Relaxed structures from a DFT study of interstitial Zn in Si2ON2 (Cmc21)

They can include metastable forms and reference structures, such as a clean host or a free molecule. Learned potentials proposed many of the starting structures, and made any amorphous part.

A periodic cell (N64O32Si64Zn, charge -2), relaxed in r2SCAN:
161
Lattice="-8.8846 0 9.712 8.8846 0 9.712 -8.8846 11.0019 0" pbc="T T T"
N -6.383 7.552 0.75
Si -3.229 1.981 2.401
Si -1.609 4.648 2.434
Si -6.032 7.406 2.429
Si -7.336 10.171 2.44
O -4.447 7.118 2.665
O -8.925 9.937 2.684
N -2.084 0.741 3.173
N 1.956 0.666 3.195
N -2.578 3.468 3.183
N -6.955 6.177 3.163
N -6.425 8.917 3.183
O -4.727 2.022 4.109
Si -1.631 0.868 4.826
Si -5.782 3.37 4.778
Si -1.566 6.314 4.845
Si 1.55 0.811 4.859
Si -2.925 3.583 4.863
Si -7.274 6.233 4.853
Si -11.745 9.073 4.861
Si -6.043 9.051 4.856
O -0.028 1.121 5.045
O -8.859 6.607 5.09
O -4.463 9.382 5.083
O -4.396 4.11 5.341
N 2.475 2.049 5.626
N -6.881 4.743 5.57
N -1.89 4.807 5.594
N -6.392 7.538 5.597
N -2.501 7.56 5.594
N -10.869 10.347 5.608
N -6.959 10.302 5.615
N -6.576 2.103 5.73
N -2.44 2.117 5.659
Si -7.275 4.627 7.217
Si -6.054 1.917 7.311
Si -2.883 1.94 7.29
Si 2.864 1.902 7.303
Si 1.575 4.648 7.305
Si -1.57 4.664 7.268
Si -11.742 7.42 7.282
Si -6.027 7.387 7.266
Si -2.868 7.411 7.265
Si -10.481 10.197 7.275
Si -7.333 10.166 7.29
Si -1.566 10.175 7.273
O -4.459 1.604 7.514
O 4.447 1.588 7.509
O -8.866 4.346 7.501
O -4.442 7.116 7.521
O -8.912 9.859 7.515
O 0 4.343 7.554
N -6.926 6.141 8.031
N -10.818 6.179 8.034
N -1.943 6.178 8.031
N 1.953 6.165 8.044
N -11.394 8.939 8.031
N -6.44 8.891 8.024
N -2.472 8.917 8.018
N -6.934 0.649 8.082
N -1.952 0.694 8.051
N 1.953 0.654 8.057
N -6.398 3.416 8.083
N -2.505 3.445 8.055
N 2.492 3.407 8.051
Si -7.328 0.808 9.735
Si -1.542 0.835 9.715
Si 7.282 0.855 9.723
Si 2.886 3.532 9.743
Si -6.024 3.562 9.733
Si -2.873 3.579 9.721
Si -10.457 6.318 9.711
Si -7.315 6.291 9.695
Si -1.565 6.32 9.702
Si 1.58 6.297 9.719
Si -6.058 9.04 9.688
Si -14.905 9.065 9.72
Si -11.754 9.085 9.707
Si -2.852 9.057 9.68
Si 1.635 0.845 9.761
O -4.454 9.323 9.825
O 4.447 3.987 9.879
O -8.883 6.644 9.942
O 0.005 6.649 9.945
O -8.9 1.134 9.975
O 0.032 1.151 9.964
O -4.447 3.883 9.995
O -13.33 9.402 9.962
N 6.351 2.082 10.446
N -1.962 10.316 10.449
N 2.615 2.025 10.493
N -6.399 2.05 10.489
N -2.484 2.069 10.472
N -10.824 4.814 10.46
N -6.954 4.799 10.486
N -1.948 4.823 10.471
N 1.926 4.787 10.455
N -6.4 7.538 10.464
N -11.382 7.572 10.456
N -2.486 7.564 10.463
N -15.841 10.295 10.483
N -10.821 10.322 10.46
N -6.953 10.284 10.466
Zn -4.469 10.632 11.959
Si -2.873 1.926 12.138
Si 1.591 4.637 12.143
Si -1.568 4.67 12.142
Si -11.755 7.421 12.132
Si -6.039 7.409 12.14
Si -2.86 7.425 12.138
Si -10.458 10.178 12.136
Si -1.623 10.246 12.144
Si -6.023 1.913 12.155
Si -7.337 4.654 12.153
Si -7.306 10.221 12.161
Si 3.301 1.937 12.279
O -4.446 1.606 12.386
O -8.908 4.336 12.396
O -0.004 4.356 12.384
O -4.447 7.14 12.368
O -8.887 9.884 12.39
N 2.556 3.467 12.847
N -1.973 0.675 12.889
N 2.002 0.704 12.9
N -6.406 3.417 12.91
N -2.507 3.434 12.895
N -10.819 6.192 12.881
N -6.934 6.156 12.909
N -1.953 6.18 12.897
N -11.385 8.934 12.884
N -6.454 8.896 12.915
N -2.456 8.921 12.906
Si -1.586 0.811 14.556
Si 1.586 0.836 14.562
Si -6.03 3.556 14.582
Si -2.874 3.572 14.57
Si -7.315 6.311 14.58
Si -1.547 6.32 14.565
Si -11.771 9.068 14.556
Si -6.037 9.06 14.579
O -0.016 1.075 14.771
O -4.453 3.879 14.814
O -8.88 6.669 14.806
O -4.448 9.343 14.792
N -2.496 2.061 15.317
N -6.95 4.8 15.337
N -1.954 4.818 15.318
N -6.387 7.546 15.335
N -2.465 7.569 15.327
N -10.858 10.311 15.32
N -6.928 10.309 15.339
Si -2.863 1.922 16.994
Si -1.551 4.667 16.985
Si -6.011 7.405 17.004
Si -7.303 10.166 17.004
O -4.432 7.09 17.232
O -8.881 9.839 17.229
N -1.936 0.678 17.745
N -2.487 3.435 17.73
N -6.386 8.913 17.759
Si -2.877 3.579 19.407

A periodic cell (N64O32Si64Zn, charge -4), relaxed in r2SCAN:
161
Lattice="-8.8846 0 9.712 8.8846 0 9.712 -8.8846 11.0019 0" pbc="T T T"
N -6.376 7.519 0.752
Si -3.21 2.007 2.371
Si -1.585 4.662 2.449
Si -6.026 7.371 2.431
Si -7.329 10.155 2.44
O -4.432 7.107 2.651
O -8.917 9.96 2.684
N 1.99 0.646 3.196
N -2.092 0.752 3.168
N -2.523 3.475 3.205
N -6.924 6.124 3.155
N -6.426 8.888 3.18
O -4.724 1.888 4.129
Si -5.736 3.249 4.713
Si -1.642 0.872 4.812
Si -7.252 6.185 4.845
Si 1.552 0.783 4.856
Si -2.884 3.589 4.869
Si -1.563 6.332 4.872
Si -6.052 9.018 4.858
Si -11.738 9.081 4.859
Si -2.893 9.065 4.881
O -0.027 1.097 5.017
O -8.836 6.585 5.082
O -4.477 9.377 5.086
O -4.388 4.041 5.311
N 2.476 2.028 5.62
N -6.868 4.698 5.553
N -1.89 4.823 5.612
N -6.376 7.497 5.584
N -2.497 7.565 5.63
N -6.978 10.268 5.606
N -10.907 10.373 5.62
N -6.585 2.068 5.726
N -2.401 2.133 5.674
Si -7.255 4.59 7.195
Si -6.049 1.893 7.296
Si 2.864 1.872 7.303
Si -2.876 1.951 7.293
Si 1.579 4.632 7.301
Si -10.419 4.677 7.27
Si -1.574 4.675 7.286
Si -11.724 7.423 7.287
Si -6.046 7.376 7.268
Si -2.858 7.458 7.33
Si -7.364 10.12 7.286
Si -1.586 10.139 7.343
Si -10.519 10.218 7.278
O -4.449 1.602 7.495
O 4.454 1.61 7.498
O -8.855 4.334 7.487
O -4.45 7.16 7.525
O -8.957 9.899 7.485
O 0 4.343 7.552
N 1.949 0.615 8.037
N 2.485 3.382 8.044
N -6.888 6.081 8.021
N 1.97 6.142 8.044
N -10.787 6.193 8.043
N -1.955 6.168 8.045
N -6.629 8.789 8.039
N -11.409 8.947 8.045
N -6.895 0.618 8.09
N -1.976 0.701 8.075
N -6.391 3.382 8.082
N -2.5 3.445 8.068
N -2.406 8.886 8.125
O -4.543 9.702 9.017
Si -5.948 9.088 9.646
Si -7.302 0.792 9.736
Si -1.533 0.838 9.728
Si 1.651 0.809 9.749
Si 7.31 0.853 9.726
Si -6.008 3.547 9.727
Si 2.909 3.497 9.743
Si -11.74 3.594 9.697
Si -2.851 3.585 9.737
Si -10.411 6.332 9.72
Si -7.254 6.299 9.681
Si 1.579 6.262 9.722
Si -1.581 6.351 9.713
Si -14.902 9.034 9.726
Si -11.747 9.086 9.724
O 4.462 4 9.837
Si -3.152 9.153 9.831
O 0.044 1.144 9.948
O 0.011 6.639 9.939
O -8.831 6.653 9.942
O -8.862 1.145 9.964
O -4.433 3.872 9.995
O -13.328 9.375 9.981
N 2.662 1.973 10.448
N 6.419 2.115 10.437
N 1.935 4.75 10.45
N -6.278 7.527 10.425
N -2.549 7.554 10.448
N -6.363 2.031 10.49
N -2.462 2.075 10.494
N -10.808 4.838 10.473
N -6.927 4.791 10.48
N -1.927 4.823 10.476
N -11.341 7.583 10.473
N -6.971 10.25 10.46
N -15.825 10.275 10.484
N -10.833 10.333 10.481
N -1.952 10.346 10.454
Zn -4.504 10.4 11.622
Si 1.636 4.56 12.15
Si -7.308 4.666 12.146
Si -1.538 4.695 12.147
Si -11.739 7.426 12.147
Si -5.968 7.431 12.119
Si -2.889 7.471 12.118
Si -1.627 10.263 12.136
Si 3.419 1.713 12.232
Si -6.001 1.903 12.158
Si -2.842 1.935 12.162
Si -10.458 10.172 12.158
Si -7.316 10.203 12.159
O -4.42 1.614 12.4
O 0.02 4.335 12.388
O -8.881 4.355 12.388
O -8.9 9.818 12.383
O -4.426 7.057 12.505
N 2.603 3.369 12.804
N -1.955 0.673 12.918
N 1.9 0.686 12.907
N -6.395 3.408 12.908
N -2.486 3.45 12.905
N -10.798 6.207 12.9
N -6.918 6.173 12.886
N -1.928 6.21 12.882
N -11.405 8.942 12.909
N -6.445 8.89 12.915
N -2.416 8.931 12.932
Si -1.532 6.337 14.549
Si -1.593 0.796 14.601
Si 1.558 0.807 14.559
Si -6.029 3.541 14.584
Si -2.866 3.582 14.576
Si -7.3 6.31 14.561
Si -6.031 9.05 14.572
O -4.453 3.871 14.813
O -8.866 6.669 14.807
O -4.444 9.322 14.793
O -0.033 1.058 14.854
N -2.498 2.071 15.324
N -6.952 4.79 15.327
N -1.956 4.839 15.319
N -6.372 7.53 15.336
N -2.437 7.584 15.34
N -6.931 10.283 15.342
N -10.877 10.304 15.364
Si -2.851 1.925 17.007
Si -6 7.386 17.004
Si -7.299 10.147 17.005
O -4.415 7.076 17.229
O -8.871 9.856 17.238
N -2.471 3.45 17.728
N -1.922 0.689 17.75
N -6.376 8.892 17.764

A periodic cell (N64O32Si64Zn, charge -3, atomic moments summing to 0.4 μB), relaxed in r2SCAN:
161
Lattice="-8.8846 0 9.712 8.8846 0 9.712 -8.8846 11.0019 0" pbc="T T T"
N -6.452 7.54 0.74
Si -2.874 1.901 2.426
Si -1.583 4.663 2.447
Si -6.061 7.399 2.392
Si -7.304 10.171 2.425
O -8.892 9.904 2.619
O -4.464 7.132 2.653
N -1.969 0.666 3.216
N 1.95 0.678 3.194
N -2.49 3.407 3.196
N -6.872 6.142 3.229
N -6.429 8.91 3.191
Si -6.026 3.595 4.827
Si -1.58 0.818 4.877
Si 1.573 0.827 4.863
Si -2.87 3.566 4.87
Si -7.307 6.311 4.856
Si -1.588 6.319 4.88
Si -11.687 9.032 4.863
Si -6.043 9.056 4.853
Si -2.881 9.082 4.911
O -0.003 1.156 5.102
O -4.447 3.89 5.093
O -8.885 6.619 5.099
O -4.476 9.368 5.087
N -2.514 2.049 5.632
N -6.413 2.101 5.603
N 2.499 2.065 5.615
N -6.937 4.816 5.632
N -1.952 4.802 5.616
N -6.421 7.567 5.632
N -2.519 7.551 5.628
N -10.8 10.299 5.631
N -6.959 10.312 5.615
Si -6.048 1.915 7.272
Si -2.891 1.92 7.308
Si 2.876 1.94 7.294
Si -7.321 4.662 7.292
Si -1.568 4.683 7.311
Si 1.556 4.704 7.299
Si -11.762 7.405 7.306
Si -6.021 7.407 7.29
Si -2.868 7.367 7.324
Si -10.459 10.161 7.308
Si -7.309 10.173 7.292
O -0.002 4.252 7.434
Si -1.432 10.112 7.383
O -4.473 1.578 7.526
O 4.448 1.585 7.52
O -4.466 7.043 7.527
O -8.892 4.332 7.55
O -8.882 9.853 7.562
N -7.013 0.675 8.013
N 1.948 0.683 8.036
N -6.394 3.423 8.048
N 2.507 3.447 8.031
N -6.968 6.176 8.049
N 1.89 6.196 8.033
N -6.393 8.923 8.041
N -2.576 8.919 8.02
N -1.97 0.663 8.056
N -2.506 3.418 8.051
N -10.836 6.165 8.069
N -1.93 6.16 8.058
N -11.374 8.914 8.063
Zn -0.054 8.762 9.191
Si -7.334 0.797 9.707
Si -1.587 0.819 9.73
Si 1.578 0.834 9.71
Si 7.326 0.769 9.71
Si -6.001 3.562 9.718
Si -2.836 3.605 9.736
Si 2.826 3.635 9.717
Si 5.992 3.551 9.728
Si -10.473 6.306 9.74
Si -7.324 6.31 9.722
Si -14.916 9.023 9.716
Si -2.865 9.01 9.719
Si -11.758 9.06 9.735
Si -6.021 9.06 9.713
Si -1.144 6.329 9.789
Si 1.107 6.4 9.772
O -0.005 1.132 9.946
O -4.434 3.891 9.965
O 4.426 3.897 9.97
O -8.897 6.62 9.981
O -4.452 9.32 9.976
O -13.331 9.354 9.965
O -8.887 1.149 10.057
N 2.501 2.075 10.445
N 1.862 4.819 10.446
N 6.394 2.047 10.469
N -6.388 2.051 10.458
N -2.512 2.052 10.475
N -10.844 4.797 10.486
N -6.938 4.803 10.473
N -1.88 4.787 10.475
N -2.406 7.53 10.457
N -11.372 7.559 10.495
N -6.418 7.559 10.469
N -15.747 10.338 10.489
N -10.83 10.304 10.488
N -6.942 10.315 10.457
N -2.093 10.346 10.531
O -0.003 6.465 11.17
Si -6.011 1.91 12.134
Si 2.861 1.957 12.119
Si -7.304 4.673 12.15
Si -1.511 4.677 12.135
Si 1.498 4.709 12.106
Si -5.991 7.423 12.13
Si -2.809 7.382 12.108
Si -7.302 10.178 12.135
Si -1.602 10.166 12.149
Si -2.858 1.923 12.155
Si -11.772 7.424 12.168
Si -10.459 10.162 12.169
O -4.416 7.124 12.333
O -4.44 1.588 12.387
O 4.432 1.602 12.379
O -8.883 4.364 12.39
O -8.875 9.837 12.387
O 0.001 4.216 12.564
N -1.945 0.669 12.914
N 1.937 0.7 12.861
N -6.384 3.423 12.894
N -2.496 3.426 12.894
N 2.497 3.456 12.871
N -10.853 6.168 12.912
N -6.918 6.184 12.895
N -11.379 8.925 12.931
N -6.359 8.94 12.879
N -2.43 8.88 12.919
N -2.02 6.118 12.956
Si 1.601 0.833 14.542
Si -5.949 9.076 14.549
Si -1.583 0.782 14.606
Si -6.013 3.579 14.574
Si -2.854 3.567 14.561
Si -7.303 6.336 14.576
Si -1.575 6.291 14.581
O 0.014 1.069 14.8
O -4.435 3.88 14.812
O -8.887 6.638 14.78
O -4.371 9.337 14.783
N -2.473 2.072 15.331
N -6.928 4.823 15.316
N -6.377 7.587 15.315
N -6.713 10.402 15.289
N -1.949 4.798 15.356
N -2.454 7.547 15.365
N -10.928 10.343 15.393
O -8.797 9.713 16.513
Si -7.276 10.155 16.903
Si -2.854 1.902 16.998
Si -1.586 4.654 17.021
Si -6.048 7.392 17.018
O -4.449 7.091 17.235
N -1.889 0.695 17.744
N -6.348 8.954 17.728
N -2.516 3.422 17.767

A periodic cell (N64O32Si64Zn, charge -1, atomic moments summing to 0.5 μB), relaxed in r2SCAN:
161
Lattice="-8.8846 0 9.712 8.8846 0 9.712 -8.8846 11.0019 0" pbc="T T T"
N -6.372 7.56 0.758
Si -2.849 1.942 2.437
Si -5.997 7.418 2.432
Si -7.306 10.166 2.43
O -4.429 7.093 2.674
O -8.885 9.838 2.656
N -1.94 0.675 3.182
N 1.94 0.675 3.182
N -2.44 3.429 3.183
N -6.937 6.181 3.181
N -6.384 8.924 3.188
Si -2.839 3.588 4.843
Si -1.531 6.325 4.845
Si -1.572 0.829 4.855
Si 1.572 0.829 4.855
Si -5.999 3.576 4.853
Si -7.306 6.328 4.855
Si -11.757 9.08 4.859
Si -6.012 9.08 4.859
O 0 1.134 5.109
O -4.426 3.883 5.075
O -8.884 6.639 5.095
O -4.441 9.404 5.103
N -6.385 2.071 5.617
N -2.486 2.072 5.615
N 2.486 2.072 5.615
N -6.914 4.824 5.607
N -1.971 4.841 5.635
N -6.389 7.572 5.614
N -2.506 7.56 5.603
N -10.834 10.322 5.614
N -6.935 10.321 5.614
Si -6.009 1.931 7.292
Si -2.862 1.927 7.283
Si 2.862 1.927 7.283
Si -7.302 4.678 7.279
Si -1.573 4.68 7.284
Si 1.573 4.68 7.284
Si -11.753 7.425 7.289
Si -6.017 7.425 7.289
Si -2.868 7.417 7.272
Si -10.459 10.177 7.284
Si -7.311 10.177 7.285
Si -1.576 10.169 7.284
O -4.435 1.6 7.529
O 4.436 1.6 7.529
O -8.885 4.37 7.452
O 0 4.355 7.537
O -4.444 7.102 7.53
O -8.885 9.854 7.524
N -6.935 0.681 8.039
N -1.94 0.684 8.044
N 1.94 0.684 8.044
N -6.368 3.446 8.042
N -2.484 3.428 8.046
N 2.484 3.428 8.046
N -10.829 6.186 8.04
N -6.941 6.186 8.04
N -1.945 6.186 8.049
N 1.945 6.186 8.049
N -11.379 8.937 8.041
N -6.389 8.937 8.041
N -2.502 8.928 8.038
Si -7.289 0.796 9.716
Si -1.569 0.828 9.717
Si 1.57 0.828 9.717
Si 7.289 0.796 9.716
Si -11.764 3.602 9.732
Si -6.005 3.603 9.732
Si -2.855 3.573 9.715
Si 2.856 3.573 9.715
Si -10.473 6.324 9.726
Si -7.296 6.324 9.726
Si -1.572 6.33 9.717
Si 1.572 6.33 9.717
Si -14.881 9.065 9.71
Si -11.74 9.081 9.718
Si -6.029 9.081 9.718
Si -2.889 9.065 9.71
O -8.884 6.618 9.946
O -13.313 9.402 9.949
O -4.456 9.402 9.949
O -8.884 0.965 9.993
O 0 1.163 9.959
O -4.422 3.885 9.961
O 4.423 3.885 9.961
O 0 6.66 9.97
Zn -8.883 3.476 10.409
N -6.381 2.062 10.46
N -2.494 2.064 10.473
N 2.494 2.064 10.473
N 6.381 2.062 10.46
N -1.931 4.815 10.469
N 1.931 4.815 10.469
N -10.901 4.864 10.509
N -6.867 4.864 10.509
N -11.368 7.586 10.471
N -6.402 7.586 10.471
N -2.513 7.56 10.47
N -15.782 10.303 10.479
N -10.819 10.323 10.471
N -6.95 10.323 10.471
N -1.987 10.303 10.478
Si -6.035 1.942 12.149
Si -2.879 1.922 12.143
Si 2.879 1.922 12.143
Si -1.572 4.67 12.143
Si 1.572 4.67 12.143
Si -11.728 7.395 12.147
Si -6.041 7.395 12.146
Si -2.887 7.417 12.144
Si -10.461 10.171 12.147
Si -7.308 10.171 12.147
Si -1.579 10.166 12.142
Si -10.192 4.623 12.233
Si -7.577 4.624 12.233
O -4.454 1.618 12.387
O 4.455 1.617 12.387
O 0 4.348 12.396
O -4.456 7.093 12.387
O -8.885 9.863 12.391
N -1.954 0.681 12.902
N 1.954 0.681 12.901
N -6.445 3.43 12.895
N -2.495 3.429 12.896
N 2.496 3.429 12.896
N -10.775 6.189 12.883
N -6.995 6.19 12.883
N -1.947 6.181 12.893
N -11.388 8.931 12.893
N -6.381 8.931 12.893
N -2.502 8.923 12.9
O -8.885 4.541 13.333
Si -1.577 0.826 14.574
Si 1.577 0.826 14.574
Si -6.046 3.587 14.555
Si -2.886 3.576 14.566
Si -7.353 6.325 14.558
Si -1.578 6.328 14.567
Si -11.753 9.066 14.567
Si -6.016 9.066 14.567
O 0 1.149 14.811
O -4.459 3.883 14.787
O -4.444 9.404 14.815
O -8.885 6.744 14.933
N -2.499 2.071 15.329
N -6.914 4.841 15.347
N -1.971 4.824 15.319
N -6.378 7.56 15.315
N -2.495 7.572 15.326
N -10.83 10.316 15.324
N -6.939 10.315 15.324
Si -2.876 1.931 17.004
Si -1.584 4.679 16.992
Si -6.016 7.417 16.984
Si -7.309 10.169 16.997
O -4.441 7.103 17.242
O -8.885 9.854 17.24
N -1.949 0.681 17.751
N -2.517 3.445 17.754
N -6.383 8.928 17.751

A periodic cell (N64O32Si64Zn, charge +1, atomic moments summing to 0.7 μB), relaxed in r2SCAN:
161
Lattice="-8.8846 0 9.712 8.8846 0 9.712 -8.8846 11.0019 0" pbc="T T T"
N -6.378 7.559 0.752
Si -2.874 1.913 2.437
Si -6.014 7.418 2.426
Si -7.312 10.165 2.433
Si -1.591 4.682 2.457
O -4.442 7.091 2.674
O -8.885 9.843 2.67
N -1.938 0.68 3.182
N 1.939 0.68 3.182
N -2.503 3.431 3.185
N -6.944 6.183 3.182
N -6.383 8.928 3.183
Si -6.012 3.574 4.849
Si -1.57 0.827 4.859
Si 1.57 0.827 4.859
Si -2.872 3.576 4.866
Si -7.313 6.336 4.851
Si -1.573 6.331 4.866
Si -11.756 9.081 4.854
Si -6.013 9.081 4.855
O 0 1.158 5.102
O -4.443 3.903 5.105
O -8.884 6.653 5.108
O -4.443 9.407 5.104
N -6.389 2.068 5.61
N -2.503 2.065 5.612
N 2.504 2.065 5.612
N -6.94 4.819 5.602
N -1.941 4.817 5.61
N -6.382 7.57 5.608
N -2.5 7.571 5.611
N -10.826 10.319 5.608
N -6.943 10.319 5.609
Si -6.013 1.914 7.276
Si -2.869 1.919 7.287
Si 2.869 1.919 7.288
Si -7.288 4.687 7.264
Si -1.57 4.671 7.286
Si 1.569 4.671 7.286
Si -11.764 7.431 7.277
Si -6.005 7.431 7.277
Si -2.867 7.418 7.284
Si -10.454 10.173 7.281
Si -7.314 10.173 7.282
Si -1.571 10.165 7.281
O -4.445 1.602 7.536
O 4.446 1.601 7.536
O 0 4.341 7.53
O -8.885 4.368 7.533
O -4.44 7.094 7.53
O -8.884 9.844 7.53
N -6.944 0.679 8.04
N -1.943 0.679 8.038
N 1.943 0.679 8.039
N -6.388 3.433 8.039
N -2.5 3.431 8.038
N 2.5 3.431 8.039
N -10.838 6.184 8.038
N -6.931 6.184 8.039
N -1.939 6.181 8.039
N 1.94 6.181 8.039
N -11.381 8.931 8.037
N -6.387 8.931 8.038
N -2.501 8.93 8.037
Si -7.288 0.79 9.714
Si -1.569 0.825 9.711
Si 1.57 0.825 9.711
Si 7.288 0.79 9.714
Si -5.977 3.564 9.705
Si -2.851 3.576 9.714
Si 2.851 3.576 9.714
Si 5.976 3.564 9.705
Si -10.469 6.349 9.705
Si -7.301 6.349 9.705
Si -1.568 6.326 9.713
Si 1.568 6.326 9.712
Si -14.891 9.063 9.709
Si -11.753 9.085 9.708
Si -6.016 9.085 9.709
Si -2.878 9.063 9.709
Zn -8.886 3.495 9.768
O -8.884 6.622 9.948
O -8.884 1.081 9.99
O 0 1.153 9.959
O -4.428 3.914 9.968
O 4.428 3.914 9.968
O 0 6.662 9.96
O -13.323 9.401 9.957
O -4.446 9.401 9.957
N -6.388 2.063 10.466
N -2.499 2.064 10.465
N 2.5 2.064 10.465
N 6.388 2.063 10.466
N -10.807 4.799 10.458
N -6.963 4.799 10.458
N -1.93 4.814 10.467
N 1.93 4.814 10.468
N -11.387 7.568 10.469
N -6.382 7.568 10.469
N -2.507 7.559 10.465
N -15.811 10.302 10.473
N -10.824 10.316 10.467
N -6.945 10.316 10.467
N -1.958 10.302 10.473
Si -6.011 1.913 12.149
Si -2.865 1.919 12.139
Si 2.866 1.92 12.139
Si -1.568 4.671 12.142
Si 1.568 4.672 12.142
Si -11.76 7.431 12.145
Si -6.009 7.431 12.145
Si -2.87 7.418 12.139
Si -10.454 10.173 12.141
Si -7.315 10.173 12.141
Si -1.573 10.165 12.145
Si -7.294 4.682 12.169
O -4.441 1.595 12.381
O 4.441 1.595 12.381
O -8.885 4.349 12.351
O 0 4.343 12.397
O -4.443 7.091 12.386
O -8.885 9.841 12.388
N -1.94 0.68 12.894
N 1.94 0.68 12.894
N -6.381 3.431 12.897
N -2.501 3.431 12.891
N 2.502 3.432 12.892
N -10.828 6.189 12.898
N -6.941 6.189 12.898
N -1.94 6.182 12.894
N -11.386 8.935 12.895
N -6.383 8.935 12.896
N -2.502 8.928 12.894
Si -1.569 0.825 14.566
Si 1.57 0.825 14.566
Si -6.012 3.576 14.578
Si -2.872 3.574 14.561
Si -7.311 6.331 14.578
Si -1.571 6.336 14.563
Si -11.757 9.082 14.569
Si -6.012 9.082 14.569
O 0 1.153 14.818
O -4.441 3.903 14.816
O -8.884 6.652 14.811
O -4.441 9.407 14.816
N -2.495 2.068 15.322
N -6.943 4.816 15.323
N -1.944 4.819 15.314
N -6.384 7.571 15.322
N -2.502 7.569 15.32
N -10.827 10.319 15.323
N -6.941 10.319 15.324
Si -2.871 1.914 16.988
Si -1.596 4.688 16.976
Si -6.017 7.418 16.996
Si -7.313 10.164 16.993
O -4.445 7.093 17.242
O -8.885 9.845 17.245
N -6.383 8.93 17.75
N -1.94 0.679 17.752
N -2.497 3.434 17.751

A periodic cell (N32O16Si32Zn, charge -2), relaxed in r2SCAN:
81
Lattice="8.8846 -5.5009 0 -8.8846 -5.5009 0 0 -5.5009 -9.712" pbc="T T T"
Si -2.806 -12.889 -9.696
Si 2.873 -12.891 -9.695
Si -7.257 -10.177 -9.7
Si 7.327 -10.174 -9.7
Si -2.832 -7.475 -9.692
Si 2.899 -7.477 -9.693
Si -1.112 -10.18 -9.623
Si 1.179 -10.182 -9.62
O 0.036 -15.428 -9.468
O -4.404 -12.67 -9.453
O 4.472 -12.667 -9.452
N -2.436 -14.42 -8.954
N 2.507 -14.423 -8.953
N -1.854 -11.699 -8.956
N 1.92 -11.704 -8.955
N -2.363 -8.959 -8.961
N 2.43 -8.961 -8.96
N -6.82 -11.658 -8.926
N 6.889 -11.655 -8.928
O 0.033 -10.118 -8.21
Si -1.46 -11.795 -7.293
Si 1.53 -11.8 -7.29
Si -2.791 -9.092 -7.311
Si 2.859 -9.095 -7.31
Si -5.972 -9.045 -7.289
Si 6.041 -9.042 -7.29
Si -1.561 -6.303 -7.273
Si 1.629 -6.305 -7.272
O -4.39 -9.346 -7.094
O 4.459 -9.346 -7.095
O 0.034 -6.561 -7.072
O 0.034 -12.304 -6.842
N 2.529 -13.054 -6.532
N -2.462 -13.05 -6.534
N -1.988 -10.352 -6.48
N 2.058 -10.356 -6.479
N -6.862 -10.308 -6.512
N 6.933 -10.305 -6.514
N -2.416 -7.583 -6.516
N 2.482 -7.586 -6.514
Si -1.557 -10.179 -4.852
Si 1.625 -10.181 -4.852
Si -5.965 -7.419 -4.872
Si -2.806 -7.421 -4.851
Si 2.875 -7.425 -4.85
Si 6.034 -7.418 -4.873
Si -1.548 -4.655 -4.847
Si 1.619 -4.656 -4.845
O 0.034 -9.897 -4.632
O -4.385 -7.115 -4.635
O 4.453 -7.119 -4.633
O 0.036 -4.338 -4.644
N -1.978 -11.663 -4.09
N 2.045 -11.666 -4.089
N -6.353 -8.915 -4.087
N -2.435 -8.917 -4.076
N 2.503 -8.92 -4.075
N 6.426 -8.913 -4.088
N -1.914 -6.164 -4.096
N 1.983 -6.167 -4.095
O 0.033 -12.073 -2.357
Si -2.841 -9.051 -2.412
Si 2.91 -9.052 -2.411
Si -7.243 -6.306 -2.443
Si -1.531 -6.292 -2.406
Si 1.599 -6.293 -2.405
Si 7.309 -6.305 -2.444
Si -2.802 -3.597 -2.395
Si 2.872 -3.6 -2.392
O 0.034 -6.718 -2.252
O -4.413 -9.383 -2.184
O 4.483 -9.382 -2.188
N -1.921 -10.307 -1.662
N 1.991 -10.31 -1.661
N 2.532 -7.551 -1.665
N -6.346 -7.55 -1.67
N -2.465 -7.549 -1.666
N 6.412 -7.547 -1.671
N -1.875 -4.806 -1.656
N 1.943 -4.808 -1.654
Zn 0.035 -2.363 -0.228
